Crystal record: CaCu3V4O12 (C2/m)

The starting structure is Materials Project mp-510056.

Method
VASP relaxed the atoms and the lattice in PBE+U, with PBE PAW potentials (O, Ca_pv, V_pv, Cu), a 520 eV cutoff, Gaussian smearing of 0.05 eV, U = 3.25 eV on V d and 4×4×4 k-points along the computed cell's own vectors. r2SCAN was run once at that geometry, with no U, from the same starting spins. The spins are collinear and spin–orbit coupling is left out, so no moment has an orbital part. An atom's moment is the part within a sphere round it, so the atoms' moments needn't add up to the cell's. In a test, such moments on V to Ni lay typically 0.2 to 0.4 μB from measured ordered moments. In a test, a search of spin orders like the one below ended with antiparallel spins for three in four known antiferromagnets, and with parallel ones for seven in eight ferromagnets.

Computing times, on virtual CPUs of a shared server
Method | k-points | Work | Runs | Total CPU time
PBE+U (VASP) | 4×4×4 | 1 cell of 20 atoms, relaxed | 12 | 8.8 h
r2SCAN (VASP) | 4×4×4 | 1 cell of 20 atoms, fixed geometry | 1 | 50 min
A total includes any relaxation, mostly from another method's geometry, and further runs for band edges, spin states, other properties or references, whose cells and meshes can differ.

The relaxed crystal lies within 0.1 Å of the higher symmetry Im-3. In a test of crystals so near a higher symmetry, about one in twenty had stopped over 1 meV per atom short of its minimum. In a metal, r2SCAN tends to overstate moments. The PBE+U formation energy is against the pure elements, each relaxed by the same method but with no U on V. It includes the fitted corrections of Wang et al. (2021) that the Materials Project uses: −0.687 eV for each O and −1.700 eV for each V. In a test on known compounds, such values lay typically 0.05 eV per atom from measured enthalpies, and over 0.18 in one case of ten. It doesn't show whether the crystal is stable against other compounds.

Structure
The crystal is monoclinic, C2/m (No. 12), with a = 10.474 Å, b = 7.396 Å, c = 7.383 Å, β = 134.8°. These and the sites are of the conventional cell, and the computed one has 20 atoms.

Element | Site | Position | Spin moment in PBE+U (μB) | Spin moment in r2SCAN (μB)
O | 4i | 0.2980, 0, 0.4778 | −0.02 | 0.01
O | 4i | 0.3042, 0, 0.1283 | −0.08 | −0.06
O | 8j | 0.1788, 0.3030, 0.1745 | 0.05 | 0.04
O | 8j | 0.0037, 0.1785, 0.3049 | 0.07 | 0.07
Ca | 2a | 0, 0, 0 | 0.00 | 0.00
V | 4e | 1/4, 1/4, 0 | 1.03 | 0.78
V | 4f | 1/4, 1/4, 1/2 | −0.97 | −0.88
Cu | 2c | 0, 0, 1/2 | 0.49 | 0.44
Cu | 2b | 0, 1/2, 0 | 0.49 | 0.44
Cu | 2d | 0, 1/2, 1/2 | −0.46 | −0.43

Results
Net spin moment of the 20-atom cell: PBE+U gives 0.98 μB, r2SCAN gives 0.57 μB
Formation energy: PBE+U gives −2.111 eV/atom
Volume: PBE+U gives 10.15 Å³ per atom

In PBE+U the state given has antiparallel spins that don't cancel, and no gap or one of under 0.1 eV. Its spins started with sizes of 3 μB on V and 1 μB on Cu. The crystal was first relaxed from a start with parallel spins, and two other patterns of signs were then tried at that geometry. The lower lay 21 meV per atom of Cu or V below the first state, so it was relaxed in its turn and is the one given. The first had antiparallel spins that don't cancel, with a net moment of 1.03 μB for this cell. An order that wasn't tried may lie lower. The relaxation kept the symmetry of the atoms and their starting spins. Any distortions of under 0.02 Å were then averaged out. The crystal started in the space group Im-3 and ended in C2/m. That change may belong to this one state at 0 K, and need not be seen in a sample.